Computed properties of Mg3TaS4 (Cmmm)

This crystal was modelled from Mg3VO4 (Cmmm) by replacing V by Ta, then replacing O by S.

How was it computed?
VASP relaxed the cell in r2SCAN, with PBE PAW potentials (Mg, S, Ta_pv), a 520 eV cutoff, Gaussian smearing of 0.1 eV. That geometry also served for the hybrid HSE06 (VASP). A copy was also relaxed with PBEsol (VASP).

Computing times, on virtual CPUs of a shared Intel Xeon server
Method | k-points | One run
r2SCAN (VASP) | 7×7×12 | 3.6 min on 2 CPUs
PBEsol (VASP) | 7×7×12 | 3 min on 1 CPU
r2SCAN-L (VASP) | 7×7×12 | 4.5 min on 1 CPU
LAK (VASP) | 7×7×12 | 7.4 min on 1 CPU
HSE06 (VASP) | 6×6×10 | 13 min on 16 CPUs
One run is the wall time to compute the 8-atom cell from scratch, at fixed geometry with those k-points, plus any analysis of its bands, orbitals and charges, which differs between methods. HSE06 (VASP) takes its exact exchange from every second k-point along each axis.

A machine-learned potential finds that this structure, once disturbed, distorts and gains at least 47 meV per atom. The formation energy's elemental references include the S8 molecule. HSE06 tends to make a metal's bands too wide and its moments too large, so a GGA is often nearer to measurement. The density of states is a broadened average over interpolated bands, and can be 20% or more from the value at the Fermi level itself.

Where are the atoms?
The crystal is orthorhombic (Cmmm). Its primitive cell in JSON:
{"lattice_angstrom": [[3.7298, -5.1883, 0.0], [3.7298, 5.1883, 0.0], [0.0, 0.0, 3.4924]], "species": ["S", "S", "S", "S", "Mg", "Mg", "Mg", "Ta"], "fractional": [[0.2509, 0.2509, 0.5], [0.7491, 0.7491, 0.5], [0.7474, 0.2526, 0.0], [0.2526, 0.7474, 0.0], [0.0, 0.0, 0.0], [0.0, 0.5, 0.5], [0.5, 0.0, 0.5], [0.5, 0.5, 0.0]]}

What does the calculation predict?
Method | Formation energy (eV/atom) | Volume per atom (Å³) | Density of states at E_F (states/eV per atom)
r2SCAN | −1.213 | 16.90 | 0.37
HSE06 | n/a | n/a | 0.24
PBEsol | −1.096 | 16.65 | 0.37

It has no band gap in r2SCAN, and the states at the Fermi level are mainly Ta d. It has none in HSE06 either.

What is known of its stability?
At 0 K, the machine-learned potential MACE-MPA-0 finds it unstable, with imaginary vibration in a supercell of 64 atoms (down to 115i cm⁻¹).